Relaxed structures: PbSn3O4

In PbSn3O4, every Pb atom was replaced by Ge, Sr or Ba. Each began in the structure of PbSn3O4, and the atoms and the lattice relaxed within its symmetry.

PbSn3O4 (Cm), unstable to distortion according to a learned potential, relaxed in rev-vdW-DF2 (VASP):
{"group": "Cm", "cell": {"a": 5.12, "b": 4.714, "c": 12.052, "beta": 91.33}, "sites": [["O", "2a", 0.0114, 0, 0.3214], ["O", "2a", 0.0661, 0.5, 0.4489], ["O", "2a", 0.4203, 0, 0.9544], ["O", "2a", 0.43, 0.5, 0.8247], ["Pb", "2a", 0.485, 0, 0.7683], ["Sn", "2a", 0.0122, 0, 0], ["Sn", "2a", 0.0904, 0.5, 0.2683], ["Sn", "2a", 0.4845, 0.5, 0.497]]}

PbSn3O4 (Cm), unstable to distortion according to a learned potential, relaxed in r2SCAN+rVV10 (VASP):
{"group": "Cm", "cell": {"a": 5.085, "b": 4.649, "c": 12.058, "beta": 91.3}, "sites": [["O", "2a", 0.0026, 0, 0.3229], ["O", "2a", 0.0589, 0.5, 0.4466], ["O", "2a", 0.4255, 0, 0.953], ["O", "2a", 0.4357, 0.5, 0.8274], ["Pb", "2a", 0.4943, 0, 0.7689], ["Sn", "2a", 0.022, 0, 0.0003], ["Sn", "2a", 0.0889, 0.5, 0.2679], ["Sn", "2a", 0.4721, 0.5, 0.4962]]}

GeSn3O4 (Cm), unstable to distortion according to a learned potential, relaxed in rev-vdW-DF2 (VASP):
{"group": "Cm", "cell": {"a": 4.963, "b": 4.682, "c": 11.81, "beta": 92.47}, "sites": [["Ge", "2a", 0.0139, 0.5, 0.7768], ["O", "2a", 0.0125, 0, 0.3242], ["O", "2a", 0.0588, 0.5, 0.4532], ["O", "2a", 0.3942, 0.5, 0.8178], ["O", "2a", 0.4327, 0, 0.9375], ["Sn", "2a", 0.0147, 0, 0.9942], ["Sn", "2a", 0.0759, 0.5, 0.2719], ["Sn", "2a", 0.4973, 0.5, 0.5074]]}

GeSn3O4 (Cm), unstable to distortion according to a learned potential, relaxed in r2SCAN+rVV10 (VASP):
{"group": "Cm", "cell": {"a": 4.929, "b": 4.621, "c": 11.821, "beta": 92.23}, "sites": [["Ge", "2a", 0.0216, 0.5, 0.7789], ["O", "2a", 0.007, 0, 0.3246], ["O", "2a", 0.0541, 0.5, 0.4497], ["O", "2a", 0.3978, 0.5, 0.8216], ["O", "2a", 0.4352, 0, 0.9369], ["Sn", "2a", 0.0224, 0, 0.9951], ["Sn", "2a", 0.078, 0.5, 0.2706], ["Sn", "2a", 0.484, 0.5, 0.5057]]}

SrSn3O4 (Cm), unstable to distortion according to a learned potential, relaxed in r2SCAN+rVV10 (VASP):
{"group": "Cm", "cell": {"a": 5.094, "b": 4.723, "c": 11.607, "beta": 92.53}, "sites": [["O", "2a", 0.0484, 0, 0.3208], ["O", "2a", 0.1158, 0.5, 0.4543], ["O", "2a", 0.3792, 0, 0.9711], ["O", "2a", 0.4085, 0.5, 0.815], ["Sn", "2a", 0.0277, 0, 0.4963], ["Sn", "2a", 0.1312, 0.5, 0.2583], ["Sn", "2a", 0.4739, 0.5, 0.999], ["Sr", "2a", 0.4153, 0, 0.7683]]}

BaSn3O4 (Cm), unstable to distortion according to a learned potential, relaxed in r2SCAN+rVV10 (VASP):
{"group": "Cm", "cell": {"a": 5.217, "b": 4.769, "c": 11.62, "beta": 91.33}, "sites": [["Ba", "2a", 0.4527, 0, 0.2426], ["O", "2a", 0.0267, 0, 0.6824], ["O", "2a", 0.0857, 0.5, 0.5457], ["O", "2a", 0.3892, 0, 0.0248], ["O", "2a", 0.444, 0.5, 0.1745], ["Sn", "2a", 0.1262, 0.5, 0.7434], ["Sn", "2a", 0.4842, 0.5, 0.508], ["Sn", "2a", 0.4912, 0.5, 0.9955]]}

BaSn3O4 (Cm), held on the lattice of PbSn3O4, relaxed in rev-vdW-DF2 (VASP):
{"group": "Cm", "cell": {"a": 5.119, "b": 4.714, "c": 12.055, "beta": 91.33}, "sites": [["Ba", "2a", 0.4431, 0, 0.7614], ["O", "2a", 0.0259, 0, 0.3192], ["O", "2a", 0.08, 0.5, 0.4496], ["O", "2a", 0.4099, 0, 0.9731], ["O", "2a", 0.441, 0.5, 0.8265], ["Sn", "2a", 0.0008, 0, 0.004], ["Sn", "2a", 0.1039, 0.5, 0.2589], ["Sn", "2a", 0.4953, 0.5, 0.4903]]}

BaSn3O4 (Cm), held on the lattice of PbSn3O4, relaxed in r2SCAN+rVV10 (VASP):
{"group": "Cm", "cell": {"a": 5.085, "b": 4.649, "c": 12.056, "beta": 91.28}, "sites": [["Ba", "2a", 0.445, 0, 0.7601], ["O", "2a", 0.0222, 0, 0.3212], ["O", "2a", 0.0773, 0.5, 0.4481], ["O", "2a", 0.4098, 0, 0.9721], ["O", "2a", 0.4423, 0.5, 0.8298], ["Sn", "2a", 0.0044, 0, 0.0044], ["Sn", "2a", 0.1114, 0.5, 0.2574], ["Sn", "2a", 0.4875, 0.5, 0.4899]]}
